Relaxed structures: TiCu

Films of TiCu with (001) faces were cut to different thicknesses. Each has the bulk's composition, and bare surfaces. The in-plane lattice was held at the bulk's, and all atoms relaxed.

The (001) surface of TiCu (P4/nmm), 5.8 Å film, relaxed in r2SCAN (VASP):
4
Lattice="3.1047 0 0 0 3.1047 0 0 0 17.1382" pbc="T T F"
Ti 1.552 0 6.542
Cu 0 1.552 7.939
Cu 1.552 0 9.199
Ti 0 1.552 10.596

The (001) surface of TiCu (P4/nmm), 11.7 Å film, relaxed in r2SCAN (VASP):
8
Lattice="3.1047 0 0 0 3.1047 0 0 0 22.9674" pbc="T T F"
Ti 1.552 0 6.559
Cu 0 1.552 7.904
Cu 1.552 0 9.176
Ti 0 1.552 10.636
Ti 1.552 0 12.331
Cu 0 1.552 13.792
Cu 1.552 0 15.063
Ti 0 1.552 16.408

The (001) surface of TiCu (P4/nmm), 17.5 Å film, relaxed in r2SCAN (VASP):
12
Lattice="3.1047 0 0 0 3.1047 0 0 0 28.7967" pbc="T T F"
Ti 1.552 0 6.53
Cu 0 1.552 7.874
Cu 1.552 0 9.153
Ti 0 1.552 10.616
Ti 1.552 0 12.323
Cu 0 1.552 13.762
Cu 1.552 0 15.035
Ti 0 1.552 16.474
Ti 1.552 0 18.181
Cu 0 1.552 19.644
Cu 1.552 0 20.923
Ti 0 1.552 22.267
